Relaxed structures: BiCoO2S

Hydrostatic pressure was applied to BiCoO2S. The atoms and the lattice relaxed at each pressure.

BiCoO2S (Pmm2), at 1.5 GPa, spin-polarized, relaxed in rev-vdW-DF2 (VASP):
{"group": "Pmm2", "cell": {"a": 3.545, "b": 4.227, "c": 4.863}, "sites": [["Bi", "1c", 0.5, 0, 0.9588], ["Co", "1b", 0, 0.5, 0.4269], ["O", "1b", 0, 0.5, 0.7963], ["O", "1d", 0.5, 0.5, 0.2375], ["S", "1a", 0, 0, 0.3521]]}

BiCoO2S (Pmm2), at 3 GPa, spin-polarized, relaxed in rev-vdW-DF2 (VASP):
{"group": "Pmm2", "cell": {"a": 3.51, "b": 4.21, "c": 4.833}, "sites": [["Bi", "1c", 0.5, 0, 0.9544], ["Co", "1b", 0, 0.5, 0.4264], ["O", "1b", 0, 0.5, 0.7991], ["O", "1d", 0.5, 0.5, 0.2373], ["S", "1a", 0, 0, 0.3543]]}

BiCoO2S (Pmm2), at 4.5 GPa, spin-polarized, relaxed in rev-vdW-DF2 (VASP):
{"group": "Pmm2", "cell": {"a": 3.395, "b": 4.196, "c": 4.873}, "sites": [["Bi", "1a", 0, 0, 0.9473], ["Co", "1d", 0.5, 0.5, 0.4254], ["O", "1b", 0, 0.5, 0.2321], ["O", "1d", 0.5, 0.5, 0.7988], ["S", "1c", 0.5, 0, 0.3679]]}
